Crystal record: MnW5Si2 (P-4m2)

MnW5Si2 was modelled from Mo3Si (Pm-3n) by replacing Mo by Mn, then replacing 83.3% of the Mn by W in an ordered pattern.

Method
The geometry is from PBEsol (our DFT code, 420 eV cutoff) under symmetry constraints. Values from the hybrid HSE06 (our DFT code) and the machine-learned potential MACE-MPA-0 follow a separate relaxation.

Computing times, on virtual CPUs of a shared AMD EPYC server
Method | k-points | One run
PBEsol (our DFT code) | 9×9×9 | 45 s on 1 CPU
r2SCAN (our DFT code) | 9×9×9 | 50 s on 1 CPU
HSE06 (our DFT code) | 7×7×7 | 78 s on 6 CPUs
RPA@PBEsol (VASP) | n/a | not given
MACE-MPA-0 | n/a | under 1 s on 1 CPU
PBEsol+DMFT (w2dynamics) | 8×8×8 | not given
One run is the wall time to compute the 8-atom cell from scratch, at fixed geometry with those k-points, plus any analysis of its bands, orbitals and charges, which differs between methods. The RPA's time for a cell covers about twenty starts of its program, on the primitive cell and several k-meshes, which count as one run. DMFT's k-points and times are for primitive cells, which can have fewer atoms, and one run covers its bands and all the iterations of its loop.

The properties listed below are for a state with no moment on Mn. The formation energy's elemental references include antiferromagnetic fcc Mn. HSE06 tends to make a metal's bands too wide and its moments too large, so a GGA is often nearer to measurement. The density of states is a broadened average over interpolated bands, and can be 20% or more from the value at the Fermi level itself. A review of the runs doubts the formation energy from r2SCAN (our DFT code) and HSE06 (our DFT code), as a missing or small moment may come from starting with too little spin, or none.

Structure
The crystal is tetragonal (P-4m2). Its primitive cell in extended XYZ format, in Å:
8
Lattice="4.8799 0 0 0 4.7381 0 0 0 4.8799" pbc="T T T"
Si 0 0.055 0
Si 2.44 2.314 2.44
W 1.226 4.725 2.44
W 3.654 4.725 2.44
W 2.44 3.554 0
W 0 2.382 3.666
W 0 2.382 1.214
Mn 2.44 1.185 0

Stability
At 0 K, PBEsol finds no imaginary vibration at the zone centre. Its PBEsol energy of mixing from Mn3Si and W3Si in the Pm-3n structure is +34 meV/atom. The RPA's numerical error is about 5 meV per atom in a crystal with a clear gap and 15 in one without (40 in a magnetic metal), or at times three times that, so it doesn't resolve smaller differences. Its formation energies count from magnetic elements whose own energies can be 0.1 to 0.2 eV per atom off. Between two structures, the frozen 4f shell of W can add up to 5 meV per atom for each 1% by which their volumes differ. In RPA@PBEsol (VASP), at the PBEsol geometry and so with some strain energy, this crystal's formation energy from the elements is −0.023 eV/atom, and its energy of mixing from Mn3Si and W3Si in the Pm-3n structure is 27.8 meV/atom.

Properties
Property | Method and value
Formation energy (eV/atom) | PBEsol gives −0.113, HSE06 gives 0.198, MACE-MPA-0 gives −0.067
Volume per atom (Å³) | PBEsol gives 14.10, HSE06 gives 14.15, MACE-MPA-0 gives 14.49
Bulk modulus (GPa) | PBEsol gives 291, HSE06 gives 295, MACE-MPA-0 gives 262
Density of states within 0.4 eV of E_F (states/eV per atom) | PBEsol gives 0.55, HSE06 gives 0.36
Shear modulus (GPa) | PBEsol gives 141, HSE06 gives 152, MACE-MPA-0 gives 121
Debye temperature from elasticity (K) | PBEsol gives 419, HSE06 gives 434, MACE-MPA-0 gives 390

It has no band gap in PBEsol, and the states at the Fermi level are mainly W d and Mn d. It has none in HSE06 either. Dynamical mean-field theory (PBEsol+DMFT in w2dynamics; U = 6 eV and J = 0.76 eV on Mn d) describes the paramagnet at 600 K. Such results depend on U and J. The paramagnet is a Fermi liquid. It has a mass enhancement of 1.2 and no large unscreened d moment.